Computed properties of ScNiBi2 (P4/nmm)

This crystal was built from GdNiSb2 (P4/nmm) by replacing Sb by Bi, then replacing Gd by Sc.

Structure relaxed by PBEsol in the program VASP. Also run on that structure: the hybrid HSE06 (VASP). Relaxed separately: the machine-learned potential PET-OMat-S and r2SCAN (VASP).

Computing times, on virtual CPUs of a shared Intel Xeon server
Method | k-points | One run
PBEsol (VASP) | 9×9×4 | not given
MGGAC (VASP) | 9×9×4 | not given
r2SCAN (VASP) | 9×9×4 | not given
HSE06 (VASP) | 8×8×4 | not given
PET-OMat-S | n/a | under 1 s on 1 CPU
PBEsol+DMFT (w2dynamics) | 8×8×4 | 6.5 min on 8 CPUs
One run is the wall time to compute the 8-atom cell from scratch, at fixed geometry with those k-points, plus any analysis of its bands, orbitals and charges, which differs between methods. HSE06 (VASP) takes its exact exchange from every second k-point along each axis. DMFT's k-points and times are for primitive cells, which can have fewer atoms, and one run covers its bands and all the iterations of its loop.

A machine-learned potential finds that this structure, once disturbed, distorts and gains at least 11 meV per atom. The properties listed below are for a state with no moment on Ni. HSE06 tends to make a metal's bands too wide and its moments too large, so a GGA is often nearer to measurement. The density of states is a broadened average over interpolated bands, and can be 20% or more from the value at the Fermi level itself.

The crystal is tetragonal (P4/nmm). Its primitive cell in POSCAR format:
ScNiBi2
1.0
4.4217 0 0
0 4.4217 0
0 0 8.8412
Ni Bi Sc
2 4 2
Direct
0 0 0
0.5 0.5 0
0 0 0.5
0.5 0.5 0.5
0.5 0 0.8392
0 0.5 0.1608
0.5 0 0.2173
0 0.5 0.7827

Property | Method and value
Formation energy (eV/atom) | PBEsol gives −0.379, PET-OMat-S gives −0.301, r2SCAN gives −0.341
Volume per atom (Å³) | PBEsol gives 21.61, PET-OMat-S gives 22.55, r2SCAN gives 22.32
Density of states at E_F (states/eV per atom) | PBEsol gives 0.63, HSE06 gives 0.39, r2SCAN gives 0.59

It has no band gap in PBEsol, and the states at the Fermi level are mainly Ni d, Sc d and Bi p. It has none in HSE06 either. Dynamical mean-field theory (PBEsol+DMFT in w2dynamics; U = 8.5 eV and J = 0.93 eV on Ni d) describes the paramagnet at 600 K. Such results depend on U and J. The paramagnet is a Fermi liquid. It has a mass enhancement of 1.1 and no large unscreened d moment.

At 0 K, PET-OMat-S finds it unstable, with imaginary vibration at the zone centre (down to 44i cm⁻¹).